Relaxed structures: AlSeCl7

Hydrostatic pressure was applied to AlSeCl7. The atoms and the lattice relaxed at each pressure.

AlSeCl7 (P1), relaxed in r2SCAN+D3(BJ):
18
Lattice="6.2885 0.0255 -0.0447 0.9458 8.1286 0.0297 2.1914 0.4603 9.4487" pbc="T T T"
Se 4.187 4.964 0.037
Cl 5.124 7.749 0.417
Cl 5.921 4.224 1.084
Cl 0.956 0.618 1.787
Cl 2.869 5.355 2.601
Cl 3.861 2.043 3.206
Al 2.946 3.782 4.092
Cl 5.961 6.914 4.089
Se 6.071 0.625 4.482
Cl 7.172 3.361 4.51
Cl 2.573 7.863 5.269
Cl 3.957 4.511 5.791
Cl 5.16 1.049 6.385
Cl 7.165 5.471 7.482
Cl 2.283 2.111 8.03
Cl 3.989 6.903 8.543
Cl 5.237 3.605 9.279
Al 8.427 0.541 9.371

AlSeCl7 (P1), relaxed in rVV10:
18
Lattice="6.2489 0.0311 -0.0536 0.9471 8.0991 0.0312 2.1644 0.4641 9.3927" pbc="T T T"
Se 4.162 4.957 0.023
Cl 5.053 7.745 0.435
Cl 5.941 4.209 1.103
Cl 0.967 0.641 1.795
Cl 2.842 5.38 2.574
Cl 3.843 2.024 3.144
Al 2.932 3.774 4.064
Cl 5.911 6.831 4.056
Se 6.035 0.622 4.457
Cl 7.094 3.361 4.47
Cl 2.625 7.816 5.271
Cl 3.952 4.493 5.781
Cl 5.088 1.048 6.401
Cl 7.132 5.477 7.367
Cl 2.247 2.147 7.963
Cl 3.946 6.876 8.475
Cl 5.158 3.56 9.191
Al 8.344 0.571 9.305

AlSeCl7 (P1), at 2 GPa, relaxed in r2SCAN+D3(BJ):
18
Lattice="6.0648 0.0376 -0.0676 0.9289 7.8359 0.0446 2.0773 0.4713 9.0752" pbc="T T T"
Se 4.049 4.793 0.012
Cl 4.866 7.512 0.449
Cl 5.792 4.07 1.062
Cl 0.941 0.697 1.721
Cl 2.76 5.256 2.495
Cl 3.724 1.948 3.039
Cl 5.772 6.581 3.89
Al 2.841 3.672 3.959
Se 5.865 0.597 4.3
Cl 6.847 3.285 4.341
Cl 2.586 7.551 5.116
Cl 3.862 4.363 5.652
Cl 4.934 0.966 6.207
Cl 6.904 5.339 7.085
Cl 2.096 2.138 7.617
Cl 3.796 6.665 8.175
Cl 5.005 3.433 8.879
Al 8.044 0.61 8.951

AlSeCl7 (P1), at 2 GPa, relaxed in rVV10:
18
Lattice="6.0624 0.0406 -0.0702 0.9325 7.8446 0.0462 2.0727 0.4751 9.0755" pbc="T T T"
Se 4.048 4.806 0.011
Cl 4.838 7.531 0.473
Cl 5.833 4.071 1.09
Cl 0.95 0.713 1.731
Cl 2.754 5.294 2.492
Cl 3.727 1.947 3.008
Cl 5.759 6.548 3.876
Al 2.848 3.682 3.958
Se 5.867 0.602 4.3
Cl 6.828 3.296 4.337
Cl 2.643 7.554 5.127
Cl 3.876 4.363 5.669
Cl 4.908 0.972 6.249
Cl 6.914 5.367 7.039
Cl 2.08 2.164 7.605
Cl 3.784 6.665 8.171
Al 8.023 0.628 8.947
Cl 4.971 3.41 8.861

AlSeCl7 (P1), at 4 GPa, relaxed in r2SCAN+D3(BJ):
18
Lattice="5.9342 0.0397 -0.0713 0.9128 7.6732 0.0509 2.0249 0.4718 8.8734" pbc="T T T"
Se 3.965 4.694 0.007
Cl 4.717 7.363 0.476
Cl 5.712 3.979 1.055
Cl 0.928 0.73 1.692
Cl 2.696 5.196 2.437
Cl 3.652 1.898 2.947
Cl 5.652 6.402 3.785
Al 2.784 3.608 3.883
Se 5.746 0.585 4.204
Cl 6.665 3.231 4.251
Cl 2.589 7.389 5.02
Cl 3.803 4.278 5.573
Cl 4.807 0.929 6.111
Cl 6.764 5.262 6.88
Cl 2.009 2.137 7.404
Cl 3.699 6.518 7.989
Al 7.839 0.627 8.739
Cl 4.881 3.329 8.668

AlSeCl7 (P1), at 4 GPa, relaxed in rVV10:
18
Lattice="5.9439 0.0428 -0.0728 0.9181 7.6946 0.0525 2.0263 0.4762 8.8895" pbc="T T T"
Se 3.974 4.714 0.008
Cl 4.706 7.392 0.499
Cl 5.761 3.986 1.083
Cl 0.938 0.743 1.699
Cl 2.697 5.238 2.442
Cl 3.661 1.903 2.926
Cl 5.652 6.387 3.776
Al 2.796 3.624 3.892
Se 5.76 0.592 4.211
Cl 6.664 3.247 4.258
Cl 2.649 7.407 5.034
Cl 3.824 4.284 5.598
Cl 4.795 0.937 6.161
Cl 6.786 5.299 6.852
Cl 1.998 2.163 7.407
Cl 3.695 6.529 8.001
Al 7.837 0.644 8.749
Cl 4.861 3.314 8.67

AlSeCl7 (P1), at 6 GPa, relaxed in r2SCAN+D3(BJ):
18
Lattice="5.8392 0.0402 -0.0716 0.8995 7.5567 0.055 1.9903 0.471 8.7284" pbc="T T T"
Se 3.904 4.623 0.005
Cl 4.611 7.251 0.495
Cl 5.652 3.913 1.051
Cl 0.918 0.749 1.671
Cl 2.648 5.15 2.396
Cl 3.602 1.862 2.882
Cl 5.563 6.276 3.711
Al 2.743 3.561 3.829
Se 5.66 0.578 4.136
Cl 6.534 3.189 4.186
Cl 2.591 7.275 4.947
Cl 3.76 4.217 5.514
Cl 4.717 0.906 6.042
Cl 6.663 5.207 6.736
Cl 1.951 2.133 7.255
Cl 3.631 6.41 7.859
Cl 4.794 3.253 8.518
Al 7.695 0.635 8.589

AlSeCl7 (P1), at 6 GPa, relaxed in rVV10:
18
Lattice="5.8551 0.0435 -0.0727 0.9062 7.5849 0.0564 1.9947 0.4753 8.7526" pbc="T T T"
Se 3.917 4.645 0.007
Cl 4.609 7.286 0.518
Cl 5.704 3.923 1.078
Cl 0.928 0.759 1.678
Cl 2.652 5.194 2.405
Cl 3.614 1.872 2.866
Cl 5.569 6.271 3.705
Al 2.758 3.581 3.841
Se 5.68 0.585 4.148
Cl 6.543 3.208 4.199
Cl 2.651 7.302 4.963
Cl 3.784 4.226 5.543
Cl 4.713 0.915 6.096
Cl 6.692 5.248 6.717
Cl 1.942 2.158 7.266
Cl 3.632 6.427 7.879
Cl 4.781 3.244 8.531
Al 7.703 0.65 8.606

AlSeCl7 (P1), at 8 GPa, relaxed in r2SCAN+D3(BJ):
18
Lattice="5.7635 0.0406 -0.0711 0.8891 7.4647 0.0575 1.9639 0.4693 8.6133" pbc="T T T"
Se 3.855 4.566 0.004
Cl 4.528 7.16 0.51
Cl 5.603 3.861 1.047
Cl 0.909 0.76 1.656
Cl 2.609 5.112 2.364
Cl 3.563 1.835 2.83
Cl 5.491 6.179 3.652
Al 2.711 3.524 3.784
Se 5.592 0.572 4.082
Cl 6.432 3.154 4.135
Cl 2.592 7.187 4.887
Cl 3.725 4.168 5.465
Cl 4.647 0.891 5.988
Cl 6.584 5.163 6.622
Cl 1.908 2.128 7.139
Cl 3.579 6.323 7.756
Cl 4.725 3.193 8.401
Al 7.582 0.639 8.471

AlSeCl7 (P1), at 8 GPa, relaxed in rVV10:
18
Lattice="5.7833 0.0439 -0.0717 0.8962 7.4971 0.0587 1.9704 0.4736 8.6422" pbc="T T T"
Se 3.872 4.591 0.007
Cl 4.532 7.198 0.531
Cl 5.657 3.872 1.074
Cl 0.92 0.769 1.661
Cl 2.615 5.157 2.374
Cl 3.577 1.847 2.818
Cl 5.501 6.179 3.647
Al 2.728 3.545 3.8
Se 5.615 0.579 4.098
Cl 6.448 3.174 4.151
Cl 2.653 7.219 4.904
Cl 3.751 4.179 5.497
Cl 4.647 0.901 6.043
Cl 6.617 5.206 6.61
Cl 1.9 2.154 7.154
Cl 3.583 6.343 7.781
Cl 4.717 3.187 8.42
Al 7.598 0.654 8.493
